Relaxed structures from a DFT study of B on O's site in Cu2O (Pn-3m)

They can include metastable forms and reference structures, such as a clean host or a free molecule. Learned potentials proposed many of the starting structures, and made any amorphous part.

A periodic cell (1 B, 36 Cu and 17 O atoms, charge +1), relaxed in HSE06:
54
Lattice="0 -4.2466 -8.4931 -8.4931 0 4.2466 -4.2466 8.4931 0" pbc="T T T"
O -3.285 1.057 -7.435
O -0.71 -2.837 -7.084
Cu -4.256 -2.285 -6.516
Cu -6.773 4.414 -6.521
Cu -4.373 2.188 -6.43
Cu -2.249 0.073 -6.268
O -5.509 3.282 -5.457
O -9.527 3.007 -5.364
O -5.349 -1.235 -5.261
O -1.185 -0.821 -5.067
Cu -4.326 4.223 -4.378
Cu -10.593 1.976 -4.259
Cu -6.421 2.125 -4.32
Cu -2.197 2.164 -4.297
Cu -8.536 4.188 -4.334
Cu -6.455 -2.377 -4.182
Cu -2.257 -2.043 -4.202
Cu -8.546 -0.069 -4.193
Cu -4.314 -0.064 -4.247
B -8.052 -3.169 -3.211
O -7.428 1.027 -3.181
O -3.227 1.047 -3.203
O -7.587 5.311 -3.231
Cu -10.698 4.348 -2.412
Cu -8.545 2.136 -2.164
Cu -6.474 4.26 -2.184
Cu -4.281 6.267 -2.244
Cu -4.339 -2.094 -2.118
Cu -6.334 0.019 -2.085
Cu -2.151 0.012 -2.094
Cu -4.285 2.101 -2.136
Cu -8.145 -1.625 -1.705
O -9.686 3.251 -1.194
O -5.385 3.191 -1.141
O -5.267 7.389 -1.135
O -5.254 -0.971 -0.965
Cu -8.536 4.208 -0.085
Cu -6.344 6.344 -0.055
Cu -4.291 4.181 -0.022
Cu -10.583 6.355 -0.037
Cu -6.352 2.166 0.057
Cu -8.538 0.189 0.202
Cu -4.195 0.23 0.172
Cu -2.533 2.025 0.173
O -11.661 5.217 0.94
O -7.365 5.19 0.979
O -7.361 1.159 1.241
Cu -8.428 6.253 2.036
Cu -6.243 -0.026 2.112
Cu -6.348 4.131 2.135
Cu -10.658 4.152 2.112
Cu -8.534 2.139 2.302
O -9.724 3.106 3.337
Cu -12.194 8.119 3.947

A periodic cell (1 B, 36 Cu and 17 O atoms, net moment 1 μB), relaxed in HSE06:
54
Lattice="0 -4.2466 -8.4931 -8.4931 0 4.2466 -4.2466 8.4931 0" pbc="T T T"
O -0.794 -3.292 -7.771
O -3.234 0.951 -7.351
Cu -4.237 -2.206 -6.417
Cu -4.339 2.138 -6.406
Cu -6.746 4.509 -6.442
Cu -6.365 -0.115 -6.291
Cu -2.124 -0.082 -6.293
O -5.49 3.287 -5.485
O -9.566 3.047 -5.326
O -5.338 -1.178 -5.176
O -0.987 -1.052 -5.212
Cu -4.283 4.245 -4.456
Cu -2.179 -2.133 -4.287
Cu -6.418 2.195 -4.312
Cu -8.548 4.235 -4.321
Cu -8.527 0.003 -4.157
Cu -4.276 -0.001 -4.213
Cu -10.635 2.018 -4.186
Cu -6.451 -1.992 -3.842
B -8.027 -3.166 -3.305
O -3.186 1.134 -3.211
O -7.578 5.361 -3.221
O -7.387 1.105 -3.149
Cu -10.825 4.182 -2.534
Cu -4.28 6.194 -2.34
Cu -2.17 -0.048 -2.212
Cu -8.533 2.194 -2.167
Cu -6.508 4.261 -2.157
Cu -4.268 -2.004 -2.075
Cu -4.268 2.151 -2.108
Cu -6.238 0.146 -2.03
Cu -7.929 -1.717 -1.9
O -5.425 7.183 -1.296
O -9.679 3.309 -1.226
O -5.429 3.178 -1.096
O -5.15 -0.861 -0.896
Cu -10.657 2.211 -0.088
Cu -8.555 4.238 -0.076
Cu -6.411 6.196 -0.098
Cu -4.022 7.829 -0.147
Cu -4.288 4.115 0.05
Cu -10.482 6.434 0.007
Cu -8.51 0.075 0.141
Cu -6.424 2.155 0.103
Cu -4.251 0.358 0.309
Cu -2.498 2.116 0.267
O -11.603 5.224 0.855
O -7.411 5.169 1.064
O -7.482 1.146 1.256
Cu -10.661 4.22 2.104
Cu -8.458 6.283 2.095
Cu -6.406 -0.024 2.218
Cu -8.614 2.207 2.284
O -9.741 3.228 3.354

A periodic cell (1 B, 36 Cu and 17 O atoms, charge -1), relaxed in HSE06:
54
Lattice="0 -4.2466 -8.4931 -8.4931 0 4.2466 -4.2466 8.4931 0" pbc="T T T"
O -0.84 -3.15 -7.5
O -3.257 0.886 -7.346
Cu -6.731 4.458 -6.451
Cu -4.25 -2.265 -6.395
Cu -4.345 2.107 -6.392
Cu -6.349 -0.119 -6.29
Cu -2.148 -0.097 -6.262
O -9.552 3.001 -5.355
O -5.481 3.258 -5.439
O -5.344 -1.203 -5.174
O -0.998 -0.996 -5.139
Cu -4.275 4.242 -4.434
Cu -2.181 -2.118 -4.259
Cu -6.435 2.174 -4.296
Cu -8.549 4.208 -4.347
Cu -8.575 -0.02 -4.183
Cu -4.288 -0.01 -4.223
Cu -10.613 1.922 -4.214
Cu -6.506 -1.967 -3.832
B -8.035 -3.197 -3.263
O -7.448 1.115 -3.164
O -3.182 1.126 -3.231
O -7.589 5.348 -3.238
Cu -10.848 4.068 -2.594
Cu -4.25 6.233 -2.337
Cu -2.149 -0.015 -2.199
Cu -8.563 2.219 -2.179
Cu -6.501 4.268 -2.186
Cu -4.263 -2.001 -2.095
Cu -6.257 0.159 -2.057
Cu -4.272 2.144 -2.139
Cu -8.016 -1.624 -1.965
O -5.377 7.243 -1.278
O -9.681 3.341 -1.217
O -5.426 3.183 -1.132
O -5.119 -0.834 -0.929
Cu -10.658 2.222 -0.097
Cu -8.537 4.265 -0.086
Cu -6.369 6.242 -0.094
Cu -3.972 7.844 -0.124
Cu -4.295 4.087 0.036
Cu -10.486 6.465 -0.05
Cu -6.399 2.162 0.083
Cu -8.481 0.122 0.17
Cu -4.237 0.31 0.335
Cu -2.521 2.095 0.286
O -11.591 5.257 0.84
O -7.364 5.174 1.039
O -7.436 1.178 1.271
Cu -10.669 4.22 2.081
Cu -8.419 6.285 2.062
Cu -6.366 -0.03 2.202
Cu -8.608 2.188 2.295
O -9.785 3.182 3.321

A periodic cell (1 B, 36 Cu and 17 O atoms, charge -3), relaxed in HSE06:
54
Lattice="0 -4.2466 -8.4931 -8.4931 0 4.2466 -4.2466 8.4931 0" pbc="T T T"
O -3.203 1.202 -7.556
Cu -4.226 -2.072 -6.525
Cu -2.303 0.079 -6.418
Cu -4.161 2.302 -6.392
Cu -6.234 4.296 -6.26
O -5.341 -0.898 -5.691
O -1.399 -0.993 -5.253
O -9.33 3.28 -5.301
O -5.202 3.225 -5.158
Cu -6.351 -2.07 -4.507
Cu -4.389 -0.108 -4.298
Cu -8.458 0.032 -4.27
Cu -6.304 2.164 -4.173
Cu -10.493 2.284 -4.241
Cu -2.247 -2.09 -4.078
Cu -2.198 1.838 -4.106
Cu -8.351 4.306 -4.086
Cu -4.179 4.379 -4.11
Cu -8.143 -3.929 -3.942
O -7.376 1.091 -3.188
O -3.282 0.771 -3.087
O -7.361 5.354 -2.885
B -6.999 -2.773 -2.787
Cu -6.652 -0.623 -2.457
Cu -4.915 -2.395 -2.434
Cu -8.7 -2.064 -2.09
Cu -10.567 4.03 -2.052
Cu -2.033 -0.02 -1.967
Cu -4.239 1.94 -2.05
Cu -8.467 1.981 -2.047
Cu -6.284 4.199 -1.994
Cu -4.122 6.566 -1.97
O -5.256 -0.923 -0.959
O -5.245 3.06 -1.001
O -9.572 2.837 -0.883
O -5.074 7.656 -0.837
Cu -10.913 6.105 -0.639
Cu -8.598 4.181 -0.072
Cu -8.61 -0.084 -0.007
Cu -6.372 1.982 0.001
Cu -2.01 2.146 0.02
Cu -4.21 4.261 -0.048
Cu -6.273 6.53 -0.014
Cu -4.176 0.04 0.069
O -7.53 5.429 0.78
O -7.474 0.938 1.049
O -3.046 1.065 1.115
O -11.616 5.519 1.164
Cu -6.448 4.386 1.815
Cu -8.422 6.465 2.01
Cu -10.588 4.373 2.129
Cu -6.283 0.062 2.193
Cu -8.45 2.076 2.158
O -9.543 3.244 3.114

A periodic cell (1 B, 36 Cu and 17 O atoms, charge -2, net moment 1 μB), relaxed in HSE06:
54
Lattice="0 -4.2466 -8.4931 -8.4931 0 4.2466 -4.2466 8.4931 0" pbc="T T T"
O -3.427 0.988 -7.375
Cu -3.903 2.783 -6.661
Cu -5.736 4.536 -6.623
Cu -2.264 0.058 -6.339
Cu -4.398 -2.225 -6.177
Cu -6.36 -0.087 -6.211
O -1.106 -0.849 -5.261
O -9.581 3.012 -5.222
O -5.353 3.23 -5.207
O -5.558 -1.3 -5.074
Cu -3.868 4.522 -4.854
Cu -2.147 -2.047 -4.308
Cu -4.403 -0.083 -4.285
Cu -6.4 2.129 -4.258
Cu -8.584 -0.113 -4.242
Cu -10.745 1.964 -4.21
Cu -8.581 4.182 -4.184
Cu -6.725 -2.444 -3.935
O -3.279 1.165 -3.485
O -7.444 0.966 -3.259
O -7.451 5.332 -3.269
B -12.062 4.829 -2.765
Cu -2.281 0.068 -2.404
Cu -4.301 2.138 -2.311
Cu -4.322 6.356 -2.253
Cu -4.254 -2.115 -2.156
Cu -6.37 4.244 -2.237
Cu -8.427 -1.896 -2.124
Cu -6.372 -0.061 -2.144
Cu -8.31 2.09 -2.099
Cu -10.333 4.208 -2.033
O -5.505 7.447 -1.388
O -5.346 3.129 -1.171
O -5.235 -1.017 -1.027
O -9.143 3.182 -0.9
Cu -0.078 -0.045 -0.231
Cu -10.508 2.221 -0.091
Cu -6.311 6.456 -0.063
Cu -8.455 0.111 0.048
Cu -6.316 2.095 0.019
Cu -4.352 4.173 -0.032
Cu -10.552 6.392 0.041
Cu -4.235 0.018 0.115
Cu -2.263 2.081 0.098
Cu -8.19 4.321 0.149
O -11.646 5.311 1.074
O -7.34 1.067 1.163
O -7.17 5.423 1.198
O -3.251 1.04 1.265
Cu -10.67 4.212 2.138
Cu -8.503 2.053 2.219
Cu -8.395 6.349 2.209
Cu -6.382 -0.078 2.266
O -9.695 3.083 3.195

A periodic cell (1 B, 36 Cu and 17 O atoms, charge +1), relaxed in DD-RSH-CAM:
54
Lattice="0 -4.2466 -8.4931 -8.4931 0 4.2466 -4.2466 8.4931 0" pbc="T T T"
O -3.271 1.083 -7.462
O -0.651 -2.843 -7.09
Cu -4.225 -2.287 -6.531
Cu -6.729 4.378 -6.54
Cu -4.356 2.188 -6.442
Cu -2.268 0.099 -6.274
O -9.53 3.049 -5.361
O -5.475 3.257 -5.447
O -5.318 -1.216 -5.288
O -1.254 -0.787 -5.037
Cu -4.314 4.214 -4.372
Cu -4.311 -0.05 -4.252
Cu -10.589 2.012 -4.271
Cu -6.406 2.117 -4.317
Cu -2.195 2.16 -4.283
Cu -8.525 4.19 -4.319
Cu -6.405 -2.363 -4.202
Cu -2.286 -2.042 -4.185
Cu -8.534 -0.057 -4.203
B -8.003 -3.161 -3.2
O -7.42 1.023 -3.185
O -3.25 1.066 -3.195
O -7.584 5.292 -3.208
Cu -10.648 4.312 -2.408
Cu -4.315 6.256 -2.26
Cu -8.524 2.116 -2.151
Cu -6.468 4.246 -2.161
Cu -4.352 -2.117 -2.117
Cu -6.343 0.006 -2.102
Cu -2.193 0.009 -2.101
Cu -4.294 2.113 -2.125
Cu -8.2 -1.571 -1.651
O -9.651 3.222 -1.17
O -5.327 7.36 -1.164
O -5.377 3.188 -1.111
O -5.296 -1.003 -0.988
Cu -8.526 4.2 -0.063
Cu -6.379 6.336 -0.05
Cu -4.283 4.204 -0.028
Cu -10.602 6.338 -0.038
Cu -4.184 0.194 0.142
Cu -2.49 2.009 0.126
Cu -6.357 2.159 0.066
Cu -8.583 0.2 0.223
O -11.672 5.218 0.945
O -7.384 5.2 1.007
O -7.374 1.149 1.237
Cu -6.265 -0.016 2.116
Cu -6.342 4.141 2.134
Cu -10.652 4.165 2.108
Cu -8.438 6.272 2.054
Cu -8.523 2.148 2.29
O -9.692 3.13 3.312
Cu -12.256 8.101 3.918

A periodic cell (1 B, 36 Cu and 17 O atoms, net moment 1 μB), relaxed in DD-RSH-CAM:
54
Lattice="0 -4.2466 -8.4931 -8.4931 0 4.2466 -4.2466 8.4931 0" pbc="T T T"
O -0.776 -3.3 -7.786
O -3.221 0.96 -7.385
Cu -6.695 4.474 -6.458
Cu -4.22 -2.229 -6.425
Cu -4.331 2.108 -6.396
Cu -6.349 -0.095 -6.292
Cu -2.156 -0.071 -6.287
O -5.434 3.263 -5.452
O -9.563 3.07 -5.327
O -5.316 -1.153 -5.2
O -1.044 -1.028 -5.179
Cu -4.262 4.248 -4.435
Cu -2.194 -2.131 -4.253
Cu -6.401 2.206 -4.285
Cu -8.554 4.233 -4.303
Cu -4.266 0.007 -4.224
Cu -10.636 2.04 -4.209
Cu -8.498 0.006 -4.142
Cu -6.493 -1.948 -3.893
B -8.029 -3.181 -3.311
O -3.203 1.138 -3.197
O -7.58 5.339 -3.211
O -7.404 1.124 -3.143
Cu -10.819 4.132 -2.53
Cu -4.294 6.196 -2.33
Cu -2.205 -0.045 -2.195
Cu -6.483 4.259 -2.157
Cu -4.285 -2.032 -2.085
Cu -8.534 2.191 -2.144
Cu -4.273 2.162 -2.115
Cu -6.256 0.146 -2.032
Cu -7.994 -1.683 -1.917
O -5.477 7.165 -1.312
O -9.653 3.292 -1.19
O -5.408 3.182 -1.089
O -5.182 -0.902 -0.928
Cu -4.057 7.802 -0.162
Cu -10.644 2.194 -0.065
Cu -6.433 6.209 -0.081
Cu -8.545 4.234 -0.044
Cu -4.293 4.161 0.019
Cu -10.509 6.423 -0.01
Cu -6.42 2.154 0.09
Cu -8.534 0.072 0.151
Cu -2.482 2.118 0.221
Cu -4.225 0.3 0.289
O -11.6 5.23 0.878
O -7.41 5.184 1.088
O -7.482 1.138 1.231
Cu -10.639 4.239 2.121
Cu -8.458 6.304 2.098
Cu -6.405 -0.011 2.204
Cu -8.584 2.199 2.282
O -9.681 3.259 3.342

A periodic cell (1 B, 36 Cu and 17 O atoms, charge -1), relaxed in DD-RSH-CAM:
54
Lattice="0 -4.2466 -8.4931 -8.4931 0 4.2466 -4.2466 8.4931 0" pbc="T T T"
O -0.812 -3.154 -7.5
O -3.256 0.892 -7.366
Cu -6.695 4.437 -6.454
Cu -4.24 -2.251 -6.396
Cu -4.337 2.091 -6.384
Cu -6.353 -0.101 -6.292
Cu -2.169 -0.081 -6.264
O -9.542 3.028 -5.361
O -5.459 3.232 -5.413
O -5.335 -1.166 -5.182
O -1.043 -0.968 -5.122
Cu -4.268 4.233 -4.429
Cu -6.43 2.17 -4.277
Cu -8.549 4.213 -4.334
Cu -2.198 -2.111 -4.245
Cu -8.563 -0.004 -4.194
Cu -4.282 0.008 -4.221
Cu -10.6 1.928 -4.23
Cu -6.499 -1.954 -3.855
B -8.026 -3.201 -3.266
O -7.447 1.115 -3.157
O -3.186 1.129 -3.214
O -7.585 5.336 -3.228
Cu -10.828 4.058 -2.574
Cu -4.269 6.224 -2.349
Cu -2.167 -0.021 -2.182
Cu -8.554 2.201 -2.162
Cu -6.49 4.26 -2.181
Cu -4.274 -2.022 -2.096
Cu -6.263 0.157 -2.053
Cu -4.269 2.148 -2.131
Cu -8.057 -1.601 -1.958
O -5.405 7.213 -1.292
O -9.664 3.312 -1.199
O -5.416 3.179 -1.122
O -5.144 -0.861 -0.941
Cu -10.653 2.209 -0.081
Cu -8.535 4.249 -0.073
Cu -6.394 6.24 -0.093
Cu -10.502 6.445 -0.063
Cu -3.998 7.822 -0.132
Cu -4.296 4.107 0.021
Cu -6.403 2.161 0.081
Cu -8.509 0.13 0.18
Cu -4.224 0.293 0.319
Cu -2.485 2.109 0.256
O -11.602 5.258 0.839
O -7.379 5.179 1.044
O -7.44 1.172 1.259
Cu -10.658 4.234 2.065
Cu -8.424 6.294 2.065
Cu -6.368 -0.015 2.203
Cu -8.593 2.191 2.284
O -9.753 3.21 3.29

A periodic cell (1 B, 36 Cu and 17 O atoms, charge -3), relaxed in DD-RSH-CAM:
54
Lattice="0 -4.2466 -8.4931 -8.4931 0 4.2466 -4.2466 8.4931 0" pbc="T T T"
O -3.196 1.186 -7.559
Cu -4.19 -2.068 -6.51
Cu -2.289 0.089 -6.41
Cu -4.169 2.262 -6.396
Cu -6.228 4.282 -6.263
O -5.311 -0.907 -5.676
O -9.352 3.259 -5.322
O -1.401 -0.972 -5.23
O -5.208 3.194 -5.174
Cu -6.321 -2.056 -4.479
Cu -4.369 -0.08 -4.3
Cu -8.457 0.019 -4.292
Cu -10.509 2.268 -4.26
Cu -6.32 2.149 -4.195
Cu -2.249 -2.085 -4.078
Cu -2.188 1.87 -4.103
Cu -8.385 4.303 -4.119
Cu -4.187 4.354 -4.132
Cu -8.172 -3.945 -3.959
O -7.397 1.091 -3.212
O -3.285 0.819 -3.091
O -7.366 5.326 -2.93
B -7.019 -2.782 -2.784
Cu -4.887 -2.367 -2.374
Cu -6.628 -0.585 -2.408
Cu -8.69 -2.037 -2.052
Cu -8.466 1.979 -2.06
Cu -4.273 1.95 -2.051
Cu -2.073 -0.02 -1.975
Cu -10.561 4.046 -2.015
Cu -6.298 4.205 -2
Cu -4.157 6.55 -1.969
O -5.267 3.075 -1
O -5.236 -0.883 -0.924
O -9.547 2.841 -0.885
O -5.111 7.651 -0.857
Cu -10.886 6.15 -0.58
Cu -8.576 4.183 -0.07
Cu -4.211 4.254 -0.051
Cu -8.594 -0.079 -0.003
Cu -6.37 1.968 -0.01
Cu -1.994 2.153 0.003
Cu -6.299 6.519 -0.032
Cu -4.143 0.069 0.087
O -7.506 5.406 0.806
O -7.464 0.938 1.05
O -3.012 1.083 1.122
O -11.659 5.487 1.182
Cu -6.419 4.373 1.836
Cu -8.44 6.448 1.994
Cu -8.452 2.076 2.132
Cu -10.606 4.359 2.124
Cu -6.287 0.02 2.152
O -9.539 3.241 3.085

A periodic cell (1 B, 36 Cu and 17 O atoms, charge -2, net moment 1 μB), relaxed in DD-RSH-CAM:
54
Lattice="0 -4.2466 -8.4931 -8.4931 0 4.2466 -4.2466 8.4931 0" pbc="T T T"
O -3.371 0.99 -7.392
Cu -3.968 2.738 -6.633
Cu -5.779 4.505 -6.622
Cu -2.244 0.05 -6.335
Cu -4.391 -2.183 -6.206
Cu -6.347 -0.035 -6.222
O -1.109 -0.887 -5.268
O -9.573 3.07 -5.233
O -5.41 3.225 -5.161
O -5.526 -1.244 -5.105
Cu -3.873 4.489 -4.843
Cu -2.142 -2.087 -4.322
Cu -4.397 -0.031 -4.286
Cu -8.573 -0.111 -4.247
Cu -10.719 2.019 -4.198
Cu -6.435 2.121 -4.218
Cu -8.626 4.223 -4.17
Cu -6.641 -2.459 -3.964
O -3.284 1.171 -3.424
O -7.465 5.321 -3.274
O -7.453 0.944 -3.227
B -12.017 4.809 -2.805
Cu -2.281 0.055 -2.382
Cu -4.304 2.169 -2.277
Cu -4.31 6.343 -2.268
Cu -4.249 -2.116 -2.152
Cu -6.369 4.24 -2.244
Cu -8.415 -1.923 -2.139
Cu -6.352 -0.067 -2.13
Cu -8.334 2.06 -2.079
Cu -10.324 4.152 -2.038
O -5.512 7.402 -1.404
O -5.352 3.156 -1.144
O -5.21 -1.015 -1.019
O -9.155 3.143 -0.872
Cu -0.109 -0.077 -0.234
Cu -10.517 2.2 -0.052
Cu -6.331 6.439 -0.07
Cu -8.471 0.074 0.046
Cu -6.327 2.093 0.011
Cu -4.337 4.19 -0.023
Cu -10.535 6.397 0.036
Cu -4.23 0.039 0.111
Cu -2.243 2.104 0.072
Cu -8.214 4.301 0.156
O -7.363 1.057 1.134
O -11.621 5.319 1.071
O -3.256 1.086 1.236
O -7.211 5.427 1.184
Cu -10.652 4.227 2.137
Cu -6.399 -0.056 2.245
Cu -8.503 2.058 2.192
Cu -8.393 6.388 2.206
O -9.668 3.098 3.174

A periodic cell (36 Cu and 18 O atoms), relaxed in HSE06:
54
Lattice="0 -4.2466 -8.4931 -8.4931 0 4.2466 -4.2466 8.4931 0" pbc="T T T"
Cu -0.016 -4.241 -8.483
O -3.202 1.046 -7.419
Cu -6.375 -0.009 -6.364
Cu -4.266 2.112 -6.364
Cu -6.38 4.254 -6.373
Cu -4.259 -2.121 -6.345
Cu -2.132 0.01 -6.34
O -5.326 -1.067 -5.285
O -1.057 -1.035 -5.271
O -9.564 3.149 -5.305
O -5.334 3.174 -5.311
Cu -4.268 4.241 -4.257
Cu -6.396 -2.119 -4.226
Cu -2.139 -2.105 -4.232
Cu -8.511 -0.007 -4.233
Cu -4.254 -0.003 -4.232
Cu -10.631 2.098 -4.239
Cu -6.391 2.113 -4.241
Cu -2.131 2.125 -4.245
Cu -8.515 4.231 -4.249
O -7.465 -3.172 -3.161
O -7.441 1.048 -3.166
O -3.185 1.062 -3.175
O -7.46 5.309 -3.198
Cu -8.52 -2.103 -2.091
Cu -4.257 -2.12 -2.121
Cu -6.37 0 -2.1
Cu -2.12 0.001 -2.118
Cu -8.506 2.12 -2.117
Cu -4.256 2.127 -2.13
Cu -10.642 4.252 -2.115
Cu -6.394 4.251 -2.138
Cu -4.247 6.365 -2.132
O -9.572 3.19 -1.066
O -5.323 3.195 -1.081
O -5.304 7.426 -1.064
O -5.297 -1.054 -1.043
Cu -8.48 0.025 0.037
Cu -4.236 0.011 0.02
Cu -6.366 2.143 0.008
Cu -2.132 2.13 0.015
Cu -8.499 4.246 -0.007
Cu -4.266 4.248 -0.005
Cu -10.618 6.372 0
Cu -6.367 6.365 -0.003
O -11.688 5.301 1.046
O -7.406 1.085 1.095
O -3.186 1.081 1.083
O -7.426 5.299 1.056
Cu -6.362 -0.006 2.142
Cu -8.496 2.137 2.134
Cu -10.632 4.239 2.119
Cu -8.496 6.348 2.121
O -9.57 3.179 3.188

A periodic cell (36 Cu and 18 O atoms), relaxed in DD-RSH-CAM:
54
Lattice="0 -4.2466 -8.4931 -8.4931 0 4.2466 -4.2466 8.4931 0" pbc="T T T"
Cu -0.021 -4.243 -8.481
O -3.207 1.055 -7.421
Cu -6.383 -0.008 -6.359
Cu -4.27 2.117 -6.363
Cu -6.39 4.252 -6.368
Cu -4.265 -2.122 -6.346
Cu -2.143 0.008 -6.346
O -5.331 -1.066 -5.285
O -1.076 -1.043 -5.277
O -9.568 3.161 -5.304
O -5.336 3.178 -5.307
Cu -6.397 -2.121 -4.226
Cu -2.148 -2.113 -4.23
Cu -8.514 -0.002 -4.231
Cu -4.262 -0.001 -4.231
Cu -10.634 2.108 -4.239
Cu -6.393 2.117 -4.239
Cu -2.139 2.124 -4.241
Cu -8.516 4.235 -4.242
Cu -4.272 4.242 -4.247
O -7.464 -3.176 -3.162
O -7.446 1.054 -3.166
O -3.196 1.064 -3.173
O -7.46 5.306 -3.183
Cu -8.524 -2.109 -2.095
Cu -6.381 -0.002 -2.103
Cu -2.134 0 -2.116
Cu -8.512 2.119 -2.114
Cu -4.263 2.125 -2.122
Cu -10.642 4.249 -2.114
Cu -6.395 4.246 -2.125
Cu -8.512 6.369 -2.114
Cu -4.261 6.366 -2.124
O -9.576 3.186 -1.061
O -5.327 3.187 -1.067
O -5.319 7.428 -1.059
O -5.315 -1.061 -1.044
Cu -8.499 0.016 0.031
Cu -4.253 0.003 0.017
Cu -6.378 2.133 0.012
Cu -2.141 2.129 0.017
Cu -8.506 4.242 0.001
Cu -4.268 4.247 0.002
Cu -10.631 6.369 0.007
Cu -6.379 6.364 0.002
O -7.426 1.075 1.09
O -3.199 1.074 1.079
O -11.697 5.302 1.06
O -7.437 5.298 1.063
Cu -6.373 -0.005 2.139
Cu -8.505 2.132 2.136
Cu -10.638 4.241 2.128
Cu -8.503 6.352 2.126
O -9.574 3.183 3.195

A periodic cell (1 B, 36 Cu and 17 O atoms, charge +1), relaxed in r2SCAN:
54
Lattice="0 -4.2466 -8.4931 -8.4931 0 4.2466 -4.2466 8.4931 0" pbc="T T T"
O -3.304 1.056 -7.419
O -0.78 -2.825 -7.07
Cu -4.273 -2.315 -6.543
Cu -6.797 4.443 -6.497
Cu -4.404 2.194 -6.421
Cu -2.249 0.093 -6.25
O -5.538 3.307 -5.454
O -9.507 2.975 -5.38
O -5.359 -1.285 -5.264
O -1.172 -0.842 -5.089
Cu -4.335 4.215 -4.356
Cu -4.312 -0.111 -4.256
Cu -10.6 1.968 -4.26
Cu -6.429 2.127 -4.322
Cu -2.193 2.171 -4.317
Cu -8.542 4.185 -4.343
Cu -6.5 -2.408 -4.182
Cu -2.254 -2.033 -4.186
Cu -8.579 -0.051 -4.166
B -8.098 -3.166 -3.21
O -3.208 1.019 -3.237
O -7.44 1.052 -3.169
O -7.591 5.311 -3.228
Cu -10.73 4.38 -2.446
Cu -4.258 2.078 -2.154
Cu -8.57 2.181 -2.182
Cu -6.476 4.258 -2.18
Cu -4.268 6.27 -2.219
Cu -4.344 -2.084 -2.117
Cu -6.336 0.044 -2.055
Cu -2.116 0.009 -2.112
Cu -8.107 -1.638 -1.719
O -5.373 3.175 -1.162
O -9.72 3.294 -1.212
O -5.231 7.417 -1.11
O -5.211 -0.936 -0.939
Cu -8.543 4.227 -0.107
Cu -6.314 6.339 -0.061
Cu -4.277 4.146 -0.012
Cu -10.576 6.386 -0.025
Cu -6.335 2.161 0.059
Cu -8.542 0.184 0.188
Cu -4.16 0.244 0.18
Cu -2.56 2.048 0.185
O -11.655 5.218 0.952
O -7.335 5.168 0.958
O -7.365 1.158 1.23
Cu -8.396 6.233 2.023
Cu -6.227 -0.026 2.108
Cu -10.665 4.141 2.124
Cu -6.328 4.098 2.118
Cu -8.533 2.129 2.316
O -9.739 3.093 3.355
Cu -12.137 8.129 3.964

A periodic cell (1 B, 36 Cu and 17 O atoms, net moment 1 μB), relaxed in HSE06:
54
Lattice="0 -4.2466 -8.4931 -8.4931 0 4.2466 -4.2466 8.4931 0" pbc="T T T"
O -3.269 0.956 -7.418
O -0.711 -3.002 -7.18
Cu -4.239 -2.3 -6.458
Cu -6.715 4.435 -6.489
Cu -4.35 2.13 -6.433
Cu -6.326 -0.136 -6.337
Cu -2.195 -0.008 -6.277
O -5.479 3.241 -5.458
O -9.534 2.994 -5.354
O -5.319 -1.223 -5.224
O -1.084 -0.89 -5.114
Cu -8.524 4.196 -4.356
Cu -4.311 4.201 -4.381
Cu -6.427 2.145 -4.32
Cu -2.209 -2.074 -4.247
Cu -8.544 -0.035 -4.184
Cu -4.278 -0.043 -4.244
Cu -10.602 1.945 -4.243
Cu -6.449 -2.013 -3.872
B -7.96 -3.166 -3.22
O -7.421 1.084 -3.17
O -3.206 1.097 -3.228
O -7.579 5.334 -3.249
Cu -10.731 4.105 -2.606
Cu -4.276 6.247 -2.296
Cu -2.157 0.007 -2.158
Cu -8.539 2.187 -2.169
Cu -6.497 4.259 -2.187
Cu -4.284 -2.044 -2.109
Cu -6.272 0.087 -2.073
Cu -4.29 2.119 -2.143
Cu -8.112 -1.522 -1.962
O -9.673 3.3 -1.207
O -5.34 7.316 -1.219
O -5.431 3.163 -1.137
O -5.178 -0.913 -0.94
Cu -10.673 2.2 -0.083
Cu -8.529 4.24 -0.089
Cu -6.35 6.278 -0.082
Cu -4.303 4.112 -0.009
Cu -10.554 6.412 -0.042
Cu -6.381 2.145 0.088
Cu -8.5 0.155 0.192
Cu -2.519 2.053 0.219
Cu -4.2 0.254 0.26
O -11.637 5.225 0.897
O -7.349 5.167 1.009
O -7.402 1.161 1.284
Cu -8.403 6.262 2.048
Cu -10.671 4.181 2.108
Cu -6.322 -0.048 2.178
Cu -8.578 2.155 2.321
O -9.751 3.15 3.349
Cu -12.378 7.946 4.086

A periodic cell (1 B, 36 Cu and 17 O atoms, charge +1), relaxed in r2SCAN:
54
Lattice="0 -4.2466 -8.4931 -8.4931 0 4.2466 -4.2466 8.4931 0" pbc="T T T"
O -3.293 1.063 -7.415
O -0.756 -2.833 -7.073
Cu -4.279 -2.309 -6.547
Cu -6.781 4.454 -6.497
Cu -4.404 2.199 -6.429
Cu -2.254 0.082 -6.245
O -5.538 3.307 -5.457
O -9.495 2.976 -5.39
O -5.355 -1.279 -5.271
O -1.178 -0.867 -5.095
Cu -4.309 -0.11 -4.258
Cu -10.585 1.97 -4.26
Cu -6.438 2.126 -4.336
Cu -2.209 2.165 -4.308
Cu -8.543 4.192 -4.34
Cu -4.349 4.212 -4.343
Cu -6.477 -2.437 -4.223
Cu -2.27 -2.038 -4.179
Cu -8.582 -0.052 -4.164
B -8.067 -3.167 -3.207
O -3.23 1.026 -3.217
O -7.441 1.055 -3.171
O -7.616 5.322 -3.207
Cu -10.7 4.325 -2.498
Cu -8.571 2.186 -2.186
Cu -6.485 4.277 -2.16
Cu -4.268 6.27 -2.214
Cu -4.36 -2.071 -2.088
Cu -2.12 0.012 -2.11
Cu -4.278 2.086 -2.125
Cu -6.338 0.064 -2.042
Cu -8.098 -1.635 -1.732
O -9.728 3.283 -1.205
O -5.385 3.193 -1.143
O -5.223 7.429 -1.11
O -5.232 -0.926 -0.921
Cu -8.551 4.23 -0.112
Cu -6.305 6.355 -0.055
Cu -4.271 4.154 -0.005
Cu -10.58 6.384 -0.007
Cu -6.338 2.157 0.064
Cu -8.542 0.164 0.169
Cu -4.159 0.253 0.165
Cu -2.562 2.056 0.192
O -7.328 5.167 0.945
O -11.66 5.208 0.959
O -7.375 1.143 1.22
Cu -8.376 6.234 2.015
Cu -6.217 -0.029 2.092
Cu -10.665 4.138 2.135
Cu -6.327 4.091 2.104
Cu -8.536 2.125 2.305
O -9.733 3.086 3.358
Cu -12.124 8.14 3.95
